Relaxed structures: GeBi2Te4

In a sheet of GeBi2Te4, every Bi atom was replaced by Sc or Sb. Each began in the structure of GeBi2Te4, and the atoms and the in-plane lattice relaxed within its symmetry.

A sheet of GeBi2Te4, relaxed in PBEsol (GPAW):
7
Lattice="4.2848 0 0 -2.1424 3.7107 0 0 0 24.0295" pbc="T T F"
Te 0 0 6.549
Bi 0 2.474 8.295
Te 2.142 1.237 10.377
Ge 0 0 12.015
Te 0 2.474 13.653
Bi 2.142 1.237 15.734
Te 0 0 17.481

A sheet of GeBi2Te4, relaxed in LDA (VASP):
7
Lattice="4.2612 0 0 -2.1306 3.6903 0 0 0 24.0295" pbc="T T F"
Te 0 0 6.569
Bi 0 2.46 8.311
Te 2.131 1.23 10.384
Ge 0 0 12.015
Te 0 2.46 13.646
Bi 2.131 1.23 15.718
Te 0 0 17.461

A sheet of GeBi2Te4, relaxed in r2SCAN (VASP):
7
Lattice="4.3487 0 0 -2.1743 3.766 0 0 0 24.0295" pbc="T T F"
Te 0 0 6.509
Bi 0 2.511 8.244
Te 2.174 1.255 10.349
Ge 0 0 12.015
Te 0 2.511 13.681
Bi 2.174 1.255 15.785
Te 0 0 17.521

A sheet of GeBi2Te4, relaxed in rev-vdW-DF2 (CP2K):
7
Lattice="4.391 0 0 -2.1955 3.8027 0 0 0 24.0295" pbc="T T F"
Te 0 0 6.413
Bi 0 2.535 8.185
Te 2.196 1.268 10.318
Ge 0 0 12.015
Te 0 2.535 13.711
Bi 2.196 1.268 15.845
Te 0 0 17.617

A sheet of GeSc2Te4, relaxed in PBEsol (GPAW):
7
Lattice="4.1018 0 0 -2.0509 3.5523 0 0 0 23.4005" pbc="T T F"
Te 0 0 6.565
Sc 0 2.368 8.078
Te 2.051 1.184 9.973
Ge 0 0 11.7
Te 0 2.368 13.427
Sc 2.051 1.184 15.322
Te 0 0 16.836

A sheet of GeSc2Te4, relaxed in LDA (VASP):
7
Lattice="4.0706 0 0 -2.0353 3.5253 0 0 0 23.4005" pbc="T T F"
Te 0 0 6.594
Sc 0 2.35 8.099
Te 2.035 1.175 9.974
Ge 0 0 11.7
Te 0 2.35 13.426
Sc 2.035 1.175 15.302
Te 0 0 16.807

A sheet of GeSb2Te4, relaxed in PBEsol (GPAW):
7
Lattice="4.2057 0 0 -2.1029 3.6423 0 0 0 23.4361" pbc="T T F"
Te 0 0 6.35
Sb 0 2.428 8.05
Te 2.103 1.214 10.045
Ge 0 0 11.718
Te 0 2.428 13.391
Sb 2.103 1.214 15.387
Te 0 0 17.086

A sheet of GeSb2Te4, relaxed in LDA (VASP):
7
Lattice="4.1916 0 0 -2.0958 3.63 0 0 0 23.4361" pbc="T T F"
Te 0 0 6.365
Sb 0 2.42 8.066
Te 2.096 1.21 10.055
Ge 0 0 11.718
Te 0 2.42 13.381
Sb 2.096 1.21 15.37
Te 0 0 17.071

A sheet of GeSb2Te4, relaxed in r2SCAN (VASP):
7
Lattice="4.2694 0 0 -2.1347 3.6974 0 0 0 23.4361" pbc="T T F"
Te 0 0 6.306
Sb 0 2.465 8.001
Te 2.135 1.232 10.022
Ge 0 0 11.718
Te 0 2.465 13.414
Sb 2.135 1.232 15.435
Te 0 0 17.131

A sheet of GeSb2Te4, relaxed in rev-vdW-DF2 (CP2K):
7
Lattice="4.318 0 0 -2.159 3.7395 0 0 0 23.4361" pbc="T T F"
Te 0 0 6.2
Sb 0 2.493 7.934
Te 2.159 1.246 9.992
Ge 0 0 11.718
Te 0 2.493 13.444
Sb 2.159 1.246 15.502
Te 0 0 17.236
